Sc2Hf2PdPt11 (I4/mmm)

This crystal was derived from ScHfPt6 (P4/mmm) by replacing 8.33% of the Pt by Pd in an ordered pattern.

How was it computed?
r2SCAN: meta-GGA DFT (VASP), gave the structure
PBEsol: plane-wave DFT (Quantum ESPRESSO), relaxed for itself
MACE-MPA-0: machine-learned potential, relaxed for itself

Computing times, on virtual CPUs of a shared Intel Xeon server
Method | k-points | One run
r2SCAN (VASP) | 6×6×6 | not given
PBEsol (Quantum ESPRESSO) | 6×6×6 | 4.2 min on 16 CPUs
MS0 (VASP) | 6×6×6 | not given
MACE-MPA-0 | n/a | under 1 s on 1 CPU
One run is the wall time to compute the 16-atom cell from scratch, at fixed geometry with those k-points, plus any analysis of its bands, orbitals and charges, which differs between methods.

The density of states is a broadened average over interpolated bands, and can be 20% or more from the value at the Fermi level itself.

Where are the atoms?
The crystal is tetragonal (I4/mmm). Its primitive cell in extended XYZ format, in Å:
16
Lattice="-3.9942 3.9942 0 -3.9942 -3.9942 0 3.9942 0 7.9749" pbc="T T T"
Sc 0 0 0
Sc -3.994 0 0
Hf 0 0 3.987
Hf -3.994 0 3.987
Pd -1.997 -1.997 0
Pt -1.997 1.997 0
Pt -1.997 -1.997 3.973
Pt -1.997 1.997 4.002
Pt -3.996 -1.997 2.005
Pt -3.992 1.997 2.005
Pt 0.002 1.997 5.97
Pt -0.002 -1.997 5.97
Pt -5.991 -0.002 2.005
Pt -1.997 0.002 2.005
Pt 1.997 0.002 5.97
Pt -1.997 -0.002 5.97

What does the calculation predict?
Property | Method and value
Formation energy (eV/atom) | r2SCAN gives −1.150, PBEsol gives −1.095, MACE-MPA-0 gives −1.087
Volume per atom (Å³) | r2SCAN gives 15.90, PBEsol gives 15.54, MACE-MPA-0 gives 16.30
Bulk modulus (GPa) | MACE-MPA-0 gives 221
Density of states within 0.4 eV of E_F (states/eV per atom) | r2SCAN gives 0.45, PBEsol gives 0.45

It has no band gap in r2SCAN, and the states at the Fermi level are mainly Pt d.

What is known of its stability?
At 0 K, MACE-MPA-0 finds no imaginary vibration in a supercell of 64 atoms. Its r2SCAN energy of mixing from ScHfPt6 and ScHfPd6 in the P4/mmm structure is −3 meV/atom.